Relaxed structures: HfZrRuCo

In HfZrRuCo, every Ru atom was replaced by Ni, Os, Ir or Pt. Each began in the structure of HfZrRuCo, and the atoms and the lattice relaxed within its symmetry.

HfZrRuCo (F-43m), spin-polarized, relaxed in PBEsol (our DFT code):
{"group": "F-43m", "cell": {"a": 6.368}, "sites": [["Co", "4c", 0.25, 0.25, 0.25], ["Hf", "4a", 0, 0, 0], ["Ru", "4d", 0.25, 0.25, 0.75], ["Zr", "4b", 0, 0, 0.5]]}

HfZrRuCo (F-43m), spin-polarized, relaxed in optB88-vdW (VASP):
{"group": "F-43m", "cell": {"a": 6.43}, "sites": [["Co", "4c", 0.25, 0.25, 0.25], ["Hf", "4a", 0, 0, 0], ["Ru", "4d", 0.25, 0.25, 0.75], ["Zr", "4b", 0, 0, 0.5]]}

HfZrRuCo (F-43m), spin-polarized, relaxed in MS0 (VASP):
{"group": "F-43m", "cell": {"a": 6.432}, "sites": [["Co", "4c", 0.25, 0.25, 0.25], ["Hf", "4a", 0, 0, 0], ["Ru", "4d", 0.25, 0.25, 0.75], ["Zr", "4b", 0, 0, 0.5]]}

HfZrRuCo (F-43m), spin-polarized, relaxed in r2SCAN+rVV10 (our DFT code):
{"group": "F-43m", "cell": {"a": 6.426}, "sites": [["Co", "4c", 0.25, 0.25, 0.25], ["Hf", "4a", 0, 0, 0], ["Ru", "4d", 0.25, 0.25, 0.75], ["Zr", "4b", 0, 0, 0.5]]}

HfZrRuCo (F-43m), spin-polarized, relaxed in HSE06 (our DFT code):
{"group": "F-43m", "cell": {"a": 6.471}, "sites": [["Co", "4c", 0.25, 0.25, 0.25], ["Hf", "4a", 0, 0, 0], ["Ru", "4d", 0.25, 0.25, 0.75], ["Zr", "4b", 0, 0, 0.5]]}

HfZrNiCo (F-43m), unstable to distortion according to a learned potential, relaxed in PBEsol (our DFT code):
{"group": "F-43m", "cell": {"a": 6.276}, "sites": [["Co", "4c", 0.25, 0.25, 0.25], ["Hf", "4a", 0, 0, 0], ["Ni", "4d", 0.25, 0.25, 0.75], ["Zr", "4b", 0, 0, 0.5]]}

HfZrNiCo (F-43m), unstable to distortion according to a learned potential, relaxed in r2SCAN+rVV10 (our DFT code) (doubtful: a missing or small moment may come from starting with too little spin, or none):
{"group": "F-43m", "cell": {"a": 6.301}, "sites": [["Co", "4c", 0.25, 0.25, 0.25], ["Hf", "4a", 0, 0, 0], ["Ni", "4d", 0.25, 0.25, 0.75], ["Zr", "4b", 0, 0, 0.5]]}

HfZrOsCo (F-43m), spin-polarized, relaxed in PBEsol (our DFT code):
{"group": "F-43m", "cell": {"a": 6.395}, "sites": [["Co", "4c", 0.25, 0.25, 0.25], ["Hf", "4a", 0, 0, 0], ["Os", "4d", 0.25, 0.25, 0.75], ["Zr", "4b", 0, 0, 0.5]]}

HfZrOsCo (F-43m), spin-polarized, relaxed in r2SCAN+rVV10 (our DFT code):
{"group": "F-43m", "cell": {"a": 6.446}, "sites": [["Co", "4c", 0.25, 0.25, 0.25], ["Hf", "4a", 0, 0, 0], ["Os", "4d", 0.25, 0.25, 0.75], ["Zr", "4b", 0, 0, 0.5]]}

HfZrIrCo (F-43m), spin-polarized, not the ground state, relaxed in PBEsol (our DFT code):
{"group": "F-43m", "cell": {"a": 6.409}, "sites": [["Co", "4c", 0.25, 0.25, 0.25], ["Hf", "4a", 0, 0, 0], ["Ir", "4d", 0.25, 0.25, 0.75], ["Zr", "4b", 0, 0, 0.5]]}

HfZrIrCo (F-43m), spin-polarized, not the ground state, relaxed in r2SCAN+rVV10 (our DFT code):
{"group": "F-43m", "cell": {"a": 6.469}, "sites": [["Co", "4c", 0.25, 0.25, 0.25], ["Hf", "4a", 0, 0, 0], ["Ir", "4d", 0.25, 0.25, 0.75], ["Zr", "4b", 0, 0, 0.5]]}

HfZrPtCo (F-43m), spin-polarized, unstable to distortion according to a learned potential, relaxed in PBEsol (our DFT code):
{"group": "F-43m", "cell": {"a": 6.452}, "sites": [["Co", "4c", 0.25, 0.25, 0.25], ["Hf", "4a", 0, 0, 0], ["Pt", "4d", 0.25, 0.25, 0.75], ["Zr", "4b", 0, 0, 0.5]]}

HfZrPtCo (F-43m), spin-polarized, unstable to distortion according to a learned potential, relaxed in optB88-vdW (VASP):
{"group": "F-43m", "cell": {"a": 6.521}, "sites": [["Co", "4c", 0.25, 0.25, 0.25], ["Hf", "4a", 0, 0, 0], ["Pt", "4d", 0.25, 0.25, 0.75], ["Zr", "4b", 0, 0, 0.5]]}

HfZrPtCo (F-43m), spin-polarized, unstable to distortion according to a learned potential, relaxed in MS0 (VASP):
{"group": "F-43m", "cell": {"a": 6.517}, "sites": [["Co", "4c", 0.25, 0.25, 0.25], ["Hf", "4a", 0, 0, 0], ["Pt", "4d", 0.25, 0.25, 0.75], ["Zr", "4b", 0, 0, 0.5]]}

HfZrPtCo (F-43m), spin-polarized, unstable to distortion according to a learned potential, relaxed in r2SCAN+rVV10 (our DFT code):
{"group": "F-43m", "cell": {"a": 6.522}, "sites": [["Co", "4c", 0.25, 0.25, 0.25], ["Hf", "4a", 0, 0, 0], ["Pt", "4d", 0.25, 0.25, 0.75], ["Zr", "4b", 0, 0, 0.5]]}

HfZrPtCo (F-43m), spin-polarized, unstable to distortion according to a learned potential, relaxed in HSE06 (our DFT code):
{"group": "F-43m", "cell": {"a": 6.576}, "sites": [["Co", "4c", 0.25, 0.25, 0.25], ["Hf", "4a", 0, 0, 0], ["Pt", "4d", 0.25, 0.25, 0.75], ["Zr", "4b", 0, 0, 0.5]]}

HfZrNiCo (F-43m), held on the lattice of HfZrRuCo, spin-polarized, relaxed in r2SCAN (our DFT code):
{"group": "F-43m", "cell": {"a": 6.448}, "sites": [["Co", "4c", 0.25, 0.25, 0.25], ["Hf", "4a", 0, 0, 0], ["Ni", "4d", 0.25, 0.25, 0.75], ["Zr", "4b", 0, 0, 0.5]]}

HfZrNiCo (F-43m), held on the lattice of HfZrRuCo, spin-polarized, relaxed in PBEsol (our DFT code):
{"group": "F-43m", "cell": {"a": 6.368}, "sites": [["Co", "4c", 0.25, 0.25, 0.25], ["Hf", "4a", 0, 0, 0], ["Ni", "4d", 0.25, 0.25, 0.75], ["Zr", "4b", 0, 0, 0.5]]}

HfZrNiCo (F-43m), held on the lattice of HfZrRuCo, spin-polarized, relaxed in r2SCAN+rVV10 (our DFT code):
{"group": "F-43m", "cell": {"a": 6.426}, "sites": [["Co", "4c", 0.25, 0.25, 0.25], ["Hf", "4a", 0, 0, 0], ["Ni", "4d", 0.25, 0.25, 0.75], ["Zr", "4b", 0, 0, 0.5]]}
